Relaxed structures: ZrTiSiGe

Films of ZrTiSiGe with (010) faces were cut to different thicknesses. Each has the bulk's composition, and bare surfaces. Indices refer to the conventional cell of the ordered crystal (Pm). The in-plane lattice was held at the bulk's, and all atoms relaxed.

The (010) surface of ZrTiSiGe (Pm), 5.5 Å film, relaxed in r2SCAN:
12
Lattice="7.4135 0.001 0 -1.8468 4.9017 0 0 0 16.6917" pbc="T T F"
Ge 0.391 3.169 6.341
Si 4.078 3.251 6.351
Zr 4.045 0.407 6.543
Ti 0.395 0.357 6.756
Ti 2.221 2.459 8.346
Zr 5.934 2.486 8.346
Ge 4.054 4.648 8.346
Si 0.392 4.676 8.346
Ti 0.395 0.357 9.936
Zr 4.045 0.407 10.149
Si 4.078 3.251 10.34
Ge 0.391 3.169 10.35

The (010) surface of ZrTiSiGe (Pm), 5.5 Å film, relaxed in PBEsol:
12
Lattice="7.3308 0.0001 0 -1.8268 4.8746 0 0 0 16.6917" pbc="T T F"
Ge 0.391 3.143 6.344
Si 4.03 3.225 6.357
Zr 4 0.426 6.553
Ti 0.389 0.385 6.771
Ti 2.197 2.424 8.346
Zr 5.866 2.455 8.346
Si 0.389 4.632 8.346
Ge 4.005 4.606 8.346
Ti 0.389 0.385 9.92
Zr 4 0.426 10.138
Ge 0.391 3.143 10.347
Si 4.03 3.225 10.335

The (010) surface of ZrTiSiGe (Pm), 9.2 Å film, relaxed in r2SCAN:
20
Lattice="7.4135 0.001 0 -1.8468 4.9017 0 0 0 20.383" pbc="T T F"
Ge 0.387 3.201 6.333
Si 4.078 3.28 6.357
Zr 4.053 0.42 6.569
Ti 0.383 0.368 6.713
Ti 2.238 2.499 8.251
Zr 5.93 2.504 8.292
Si 0.339 4.741 8.334
Ge 4.107 4.704 8.364
Ti 0.423 0.333 10.191
Zr 4.02 0.411 10.191
Ge 0.454 2.996 10.191
Si 4.01 3.064 10.191
Si 0.339 4.741 12.049
Ge 4.107 4.704 12.019
Ti 2.238 2.499 12.131
Zr 5.93 2.504 12.091
Ti 0.383 0.368 13.67
Zr 4.053 0.42 13.814
Si 4.078 3.28 14.025
Ge 0.387 3.201 14.05

The (010) surface of ZrTiSiGe (Pm), 9.2 Å film, relaxed in PBEsol:
20
Lattice="7.3308 0.0001 0 -1.8268 4.8746 0 0 0 20.383" pbc="T T F"
Ge 0.386 3.177 6.346
Si 4.031 3.256 6.372
Zr 4.008 0.436 6.585
Ti 0.378 0.389 6.727
Ti 2.214 2.479 8.264
Zr 5.863 2.483 8.305
Si 0.334 4.706 8.343
Ge 4.06 4.671 8.37
Ti 0.411 0.336 10.191
Zr 3.979 0.411 10.191
Ge 0.453 2.973 10.191
Si 3.961 3.04 10.191
Si 0.334 4.706 12.039
Ge 4.06 4.671 12.013
Ti 2.214 2.479 12.119
Zr 5.863 2.483 12.078
Ti 0.378 0.389 13.656
Zr 4.008 0.436 13.798
Ge 0.386 3.177 14.037
Si 4.031 3.256 14.011

The (010) surface of ZrTiSiGe (Pm), 12.9 Å film, relaxed in r2SCAN:
28
Lattice="7.4135 0.001 0 -1.8468 4.9017 0 0 0 24.0742" pbc="T T F"
Ge 0.389 3.2 6.318
Si 4.075 3.286 6.342
Zr 4.047 0.427 6.552
Ti 0.387 0.378 6.692
Ti 2.242 2.513 8.248
Zr 5.925 2.523 8.281
Ge 4.105 4.718 8.346
Si 0.339 4.751 8.324
Ti 0.419 0.351 10.181
Zr 4.022 0.426 10.194
Ge 0.45 3.015 10.164
Si 4.016 3.087 10.174
Ti 2.246 2.505 12.037
Zr 5.927 2.512 12.037
Ge 4.138 4.72 12.037
Si 0.307 4.757 12.037
Ti 0.419 0.351 13.893
Zr 4.022 0.426 13.88
Ge 0.45 3.015 13.91
Si 4.016 3.087 13.9
Ge 4.105 4.718 15.728
Si 0.339 4.751 15.75
Ti 2.242 2.513 15.826
Zr 5.925 2.523 15.793
Ti 0.387 0.378 17.382
Zr 4.047 0.427 17.523
Si 4.075 3.286 17.732
Ge 0.389 3.2 17.756

The (010) surface of ZrTiSiGe (Pm), 12.9 Å film, relaxed in PBEsol:
28
Lattice="7.3308 0.0001 0 -1.8268 4.8746 0 0 0 24.0742" pbc="T T F"
Ge 0.387 3.178 6.342
Si 4.027 3.262 6.367
Zr 4.002 0.444 6.578
Ti 0.383 0.399 6.717
Ti 2.217 2.491 8.271
Zr 5.859 2.499 8.303
Si 0.335 4.718 8.342
Ge 4.059 4.685 8.361
Ti 0.407 0.356 10.187
Zr 3.983 0.425 10.202
Ge 0.448 2.996 10.174
Si 3.968 3.065 10.183
Ti 2.221 2.485 12.037
Zr 5.861 2.491 12.037
Si 0.301 4.729 12.037
Ge 4.094 4.692 12.037
Ti 0.407 0.356 13.887
Zr 3.983 0.425 13.872
Ge 0.448 2.996 13.9
Si 3.968 3.065 13.891
Si 0.335 4.718 15.732
Ge 4.059 4.685 15.713
Ti 2.217 2.491 15.804
Zr 5.859 2.499 15.771
Ti 0.383 0.399 17.357
Zr 4.002 0.444 17.496
Ge 0.387 3.178 17.732
Si 4.027 3.262 17.707

The (010) surface of ZrTiSiGe (Pm), 16.6 Å film, relaxed in r2SCAN:
36
Lattice="7.4135 0.001 0 -1.8468 4.9017 0 0 0 27.7655" pbc="T T F"
Ge 0.388 3.2 6.31
Si 4.076 3.292 6.338
Zr 4.045 0.433 6.546
Ti 0.391 0.393 6.689
Ti 2.24 2.51 8.243
Zr 5.925 2.526 8.276
Ge 4.106 4.723 8.34
Si 0.339 4.751 8.32
Ti 0.422 0.367 10.174
Zr 4.022 0.436 10.186
Ge 0.451 3.022 10.158
Si 4.013 3.092 10.165
Ti 2.247 2.499 12.034
Zr 5.923 2.513 12.029
Ge 4.137 4.725 12.025
Si 0.307 4.764 12.03
Ti 0.413 0.374 13.883
Zr 4.027 0.439 13.883
Ge 0.446 3.034 13.883
Si 4.021 3.103 13.883
Ti 2.247 2.499 15.731
Zr 5.923 2.513 15.736
Ge 4.137 4.725 15.74
Si 0.307 4.764 15.735
Ti 0.422 0.367 17.592
Zr 4.022 0.436 17.579
Ge 0.451 3.022 17.607
Si 4.013 3.092 17.601
Ge 4.106 4.723 19.426
Si 0.339 4.751 19.445
Ti 2.24 2.51 19.523
Zr 5.925 2.526 19.489
Ti 0.391 0.393 21.077
Zr 4.045 0.433 21.22
Si 4.076 3.292 21.427
Ge 0.388 3.2 21.455

The (010) surface of ZrTiSiGe (Pm), 16.6 Å film, relaxed in PBEsol:
36
Lattice="7.3308 0.0001 0 -1.8268 4.8746 0 0 0 27.7655" pbc="T T F"
Ge 0.386 3.181 6.343
Si 4.028 3.269 6.371
Zr 4.001 0.449 6.581
Ti 0.385 0.411 6.722
Ti 2.215 2.489 8.272
Zr 5.859 2.503 8.306
Si 0.335 4.72 8.345
Ge 4.06 4.691 8.363
Ti 0.41 0.37 10.188
Zr 3.982 0.434 10.203
Ge 0.449 3.002 10.176
Si 3.965 3.069 10.182
Ti 2.222 2.481 12.042
Zr 5.857 2.493 12.037
Si 0.301 4.738 12.038
Ge 4.093 4.699 12.033
Ti 0.401 0.377 13.883
Zr 3.988 0.436 13.883
Ge 0.442 3.017 13.883
Si 3.974 3.082 13.883
Ti 2.222 2.481 15.723
Zr 5.857 2.493 15.729
Si 0.301 4.738 15.727
Ge 4.093 4.699 15.732
Ti 0.41 0.37 17.577
Zr 3.982 0.434 17.562
Ge 0.449 3.002 17.589
Si 3.965 3.069 17.583
Si 0.335 4.72 19.42
Ge 4.06 4.691 19.402
Ti 2.215 2.489 19.493
Zr 5.859 2.503 19.459
Ti 0.385 0.411 21.043
Zr 4.001 0.449 21.185
Ge 0.386 3.181 21.422
Si 4.028 3.269 21.394
